Relaxed structures: CoFe

Films of CoFe with (001) faces were cut to different thicknesses. Each has the bulk's composition, and bare surfaces. Indices refer to the conventional cell of the ordered crystal (Imma). On the cubic axes of the simpler crystal in which Fe and Co aren't told apart, (001) is of the type {110}. The in-plane lattice was held at the bulk's, and all atoms relaxed.

CoFe (Imma), spin-polarized, relaxed in PBEsol:
{"group": "Imma", "cell": {"a": 2.792, "b": 3.949, "c": 7.937}, "sites": [["Co", "4e", 0, 0.25, 0.6228], ["Fe", "4e", 0, 0.25, 0.1254]]}

The (001) surface of CoFe (Imma), 4.0 Å film, spin-polarized, relaxed in PBEsol:
4
Lattice="2.7919 0 0 0 3.9494 0 0 0 14.9904" pbc="T T F"
Fe 1.396 2.962 6.496
Co 0 0.987 6.618
Co 0 2.962 8.372
Fe 1.396 0.987 8.494

The (001) surface of CoFe (Imma), 7.9 Å film, spin-polarized, relaxed in PBEsol:
8
Lattice="2.7919 0 0 0 3.9494 0 0 0 18.9576" pbc="T T F"
Fe 1.396 2.962 6.474
Co 0 0.987 6.602
Fe 1.396 0.987 8.476
Co 0 2.962 8.461
Fe 0 0.987 10.482
Co 1.396 2.962 10.497
Co 1.396 0.987 12.355
Fe 0 2.962 12.484

The (001) surface of CoFe (Imma), 11.9 Å film, spin-polarized, relaxed in PBEsol:
12
Lattice="2.7919 0 0 0 3.9494 0 0 0 22.9247" pbc="T T F"
Fe 1.396 2.962 6.468
Co 0 0.987 6.602
Fe 1.396 0.987 8.48
Co 0 2.962 8.454
Fe 0 0.987 10.474
Co 1.396 2.962 10.483
Co 1.396 0.987 12.442
Fe 0 2.962 12.45
Fe 1.396 2.962 14.445
Co 0 0.987 14.471
Co 0 2.962 16.323
Fe 1.396 0.987 16.457

The (001) surface of CoFe (Imma), 15.9 Å film, spin-polarized, relaxed in PBEsol:
16
Lattice="2.7919 0 0 0 3.9494 0 0 0 26.8918" pbc="T T F"
Fe 1.396 2.962 6.469
Co 0 0.987 6.6
Fe 1.396 0.987 8.478
Co 0 2.962 8.454
Fe 0 0.987 10.471
Co 1.396 2.962 10.482
Co 1.396 0.987 12.435
Fe 0 2.962 12.457
Fe 1.396 2.962 14.435
Co 0 0.987 14.457
Fe 1.396 0.987 16.421
Co 0 2.962 16.41
Fe 0 0.987 18.414
Co 1.396 2.962 18.438
Co 1.396 0.987 20.292
Fe 0 2.962 20.423
